Relaxed structures: HfZr2Ti2N5

One point defect at a time was put into HfZr2Ti2N5: Ti vacancy; Hf-on-Zr antisite. The perfect cell has 30 atoms. Its lattice was held, and the atoms relaxed.

HfZr2Ti2N5 (C2/m), relaxed in r2SCAN:
{"group": "C2/m", "cell": {"a": 10.465, "b": 3.145, "c": 7.71, "beta": 119.48}, "sites": [["Hf", "2a", 0, 0, 0], ["N", "2c", 0, 0, 0.5], ["N", "4i", 0.0945, 0.5, 0.8957], ["N", "4i", 0.1962, 0, 0.3068], ["Ti", "4i", 0.1088, 0.5, 0.404], ["Zr", "4i", 0.1943, 0, 0.7866]]}

A neutral Ti vacancy in HfZr2Ti2N5 (C2/m), 30-atom cell, relaxed in r2SCAN:
29
Lattice="-5.2323 -4.7181 -0.0043 -5.2323 4.7181 -0.0043 3.7997 0 -6.7081" pbc="T T T"
N -2.832 -3.153 -6.029
N -2.833 0 -6.004
N -2.832 3.153 -6.029
Zr -4.277 -1.547 -5.23
Zr 0.997 0 -5.235
Zr -4.277 1.547 -5.23
N -5.797 0 -4.761
N -0.527 -1.568 -4.665
N -0.527 1.568 -4.665
Ti -1.765 -3.193 -3.973
Ti -1.843 0 -3.975
Ti -1.765 3.193 -3.973
N -3.234 -1.695 -3.412
N -3.234 1.695 -3.412
N -8.544 0 -3.345
Ti -4.868 -3.082 -2.707
Ti -4.868 3.082 -2.707
N -0.916 0 -2.083
N -6.187 -1.641 -2.03
N -6.187 1.641 -2.03
Zr -2.487 -1.518 -1.452
Zr -7.562 0 -1.476
Zr -2.487 1.518 -1.452
N -3.84 -3.151 -0.695
N -3.84 3.151 -0.695
N -3.832 0 -0.56
Hf -0.021 0 -0.088
Hf -5.244 -1.562 -0.033
Hf -5.244 1.562 -0.033

A neutral Ti vacancy in HfZr2Ti2N5 (C2/m), 30-atom cell, relaxed in PBEsol:
29
Lattice="-5.192 -4.6849 -0.0035 -5.192 4.6849 -0.0035 3.7715 0 -6.6559" pbc="T T T"
N -2.812 -3.129 -5.97
N -2.812 3.129 -5.97
N -2.812 0 -5.947
Zr -4.252 -1.539 -5.202
Zr 0.976 0 -5.201
Zr -4.252 1.539 -5.202
N -5.753 0 -4.706
N -0.533 -1.558 -4.615
N -0.533 1.558 -4.615
Ti -1.768 -3.171 -3.949
Ti -1.849 0 -3.947
Ti -1.768 3.171 -3.949
N -3.219 -1.675 -3.379
N -3.219 1.675 -3.379
N -8.476 0 -3.317
Ti -4.805 -3.066 -2.681
Ti -4.805 3.066 -2.681
N -0.901 0 -2.08
N -6.127 -1.624 -2.031
N -6.127 1.624 -2.031
Zr -2.45 -1.512 -1.428
Zr -7.501 0 -1.447
Zr -2.45 1.512 -1.428
N -3.805 -3.13 -0.696
N -3.805 3.13 -0.696
N -3.799 0 -0.568
Hf -0.024 0 -0.082
Hf -5.202 -1.552 -0.035
Hf -5.202 1.552 -0.035

A neutral Hf-on-Zr antisite in HfZr2Ti2N5 (C2/m), 30-atom cell, relaxed in r2SCAN:
30
Lattice="-5.2323 -4.7181 -0.0043 -5.2323 4.7181 -0.0043 3.7997 0 -6.7081" pbc="T T T"
N -2.818 -3.145 -6.017
N -2.836 0.017 -6.006
N -2.836 3.128 -6.006
Zr -4.278 -1.582 -5.283
Zr 0.955 0.009 -5.279
Hf -4.267 1.573 -5.276
N -0.521 -1.598 -4.667
N -5.753 0.025 -4.672
N -0.55 1.573 -4.653
Ti -1.839 -3.145 -3.992
Ti -1.815 -0.012 -4
Ti -1.815 3.157 -4
N -3.333 -1.568 -3.359
N -3.341 1.573 -3.379
N -3.333 4.714 -3.359
Ti -4.829 -3.145 -2.722
Ti -4.847 -0.01 -2.71
Ti -4.847 3.155 -2.71
N -6.121 -1.577 -2.061
N -0.889 0.004 -2.056
N -6.117 1.573 -2.063
Zr -2.389 -1.575 -1.436
Zr -7.621 0.003 -1.44
Zr -2.391 1.573 -1.446
N -3.838 -3.145 -0.672
N -3.847 0 -0.704
N -3.847 3.145 -0.704
Hf -5.238 -1.571 -0.005
Hf -0.006 -0.002 -0.001
Hf -5.229 1.573 -0.008

A neutral Hf-on-Zr antisite in HfZr2Ti2N5 (C2/m), 30-atom cell, relaxed in PBEsol:
30
Lattice="-5.192 -4.6849 -0.0035 -5.192 4.6849 -0.0035 3.7715 0 -6.6559" pbc="T T T"
N -2.799 -3.123 -5.957
N -2.815 0.015 -5.947
N -2.815 3.108 -5.947
Zr -4.256 -1.568 -5.257
Zr 0.936 0.007 -5.253
Hf -4.248 1.562 -5.25
N -0.527 -1.583 -4.61
N -5.72 0.021 -4.614
N -0.55 1.562 -4.598
Ti -1.852 -3.123 -3.966
Ti -1.831 -0.01 -3.972
Ti -1.831 3.134 -3.972
N -3.307 -1.558 -3.332
N -3.313 1.562 -3.349
N -3.307 4.682 -3.332
Ti -4.763 -3.123 -2.694
Ti -4.777 -0.009 -2.685
Ti -4.777 3.132 -2.685
N -6.067 -1.565 -2.063
N -0.875 0.003 -2.059
N -6.064 1.562 -2.064
Zr -2.358 -1.563 -1.408
Zr -7.55 0.001 -1.411
Zr -2.36 1.562 -1.416
N -3.806 -3.123 -0.682
N -3.813 0 -0.71
N -3.813 3.123 -0.71
Hf -5.198 -1.559 -0.005
Hf -0.006 -0.003 -0.001
Hf -5.19 1.562 -0.006
